Magnetic moments of CaMn6O8 (Fm-3m)

The starting structure is that of Cu6CdO8 (Fm-3m), with Cu replaced by Mn, and Cd replaced by Ca.

VASP relaxed the atoms and the lattice in PBE+U, with PBE PAW potentials (O, Ca_pv, Mn_pv), a 520 eV cutoff, Gaussian smearing of 0.05 eV, U = 3.9 eV on Mn d and 4×4×4 k-points along the computed cell's own vectors. r2SCAN was run once at that geometry, with no U, from the same starting spins. The spins are collinear and spin–orbit coupling is left out, so no moment has an orbital part. An atom's moment is the part within a sphere round it, so the atoms' moments needn't add up to the cell's. In a test, such moments on V to Ni lay typically 0.2 to 0.4 μB from measured ordered moments. In a test, a search of spin orders like the one below ended with antiparallel spins for three in four known antiferromagnets, and with parallel ones for seven in eight ferromagnets.

Computing times, on virtual CPUs of a shared Intel Xeon server
Method | k-points | Work | Runs | Total CPU time
PBE+U (VASP) | 4×4×4 | 1 cell of 15 atoms, relaxed | 5 | 73 min
r2SCAN (VASP) | 4×4×4 | 1 cell of 15 atoms, fixed geometry | 1 | 17 min
A total includes any relaxation, mostly from another method's geometry, and further runs for band edges, spin states, other properties or references, whose cells and meshes can differ.

In a metal, r2SCAN tends to overstate moments. The PBE+U formation energy is against the pure elements, each relaxed by the same method but with no U on Mn. It includes the fitted corrections of Wang et al. (2021) that the Materials Project uses: −0.687 eV for each O and −1.668 eV for each Mn. In a test on known compounds, such values lay typically 0.05 eV per atom from measured enthalpies, and over 0.18 in one case of ten. It doesn't show whether the crystal is stable against other compounds.

The crystal is cubic, Fm-3m (No. 225), with a = 9.668 Å. These and the sites are of the conventional cell, and the computed one has 15 atoms.

Element | Site | Position | Spin moment in PBE+U (μB) | Spin moment in r2SCAN (μB)
O | 32f | 0.1446, 0.1446, 0.1446 | −0.06 | 0.01
Ca | 4a | 0, 0, 0 | 0.03 | 0.03
Mn | 24d | 0, 1/4, 1/4 | 4.27 | 4.12

Net spin moment of the 15-atom cell: PBE+U gives 26.04 μB, r2SCAN gives 25.99 μB
Formation energy: PBE+U gives −1.985 eV/atom
Volume: PBE+U gives 15.06 Å³ per atom

In PBE+U the state given has parallel spins, and no gap or one of under 0.1 eV. Its spins started with sizes of 5 μB on Mn. The crystal was first relaxed from a start with parallel spins, and two other patterns of signs were then tried at that geometry. The first state is the one given. The nearest other had antiparallel spins that don't cancel, with a net moment of 16.97 μB for this cell, and lay 47 meV per atom of Mn above it. An order that wasn't tried may lie lower. The relaxation kept the symmetry of the atoms and their starting spins. Any distortions of under 0.02 Å were then averaged out.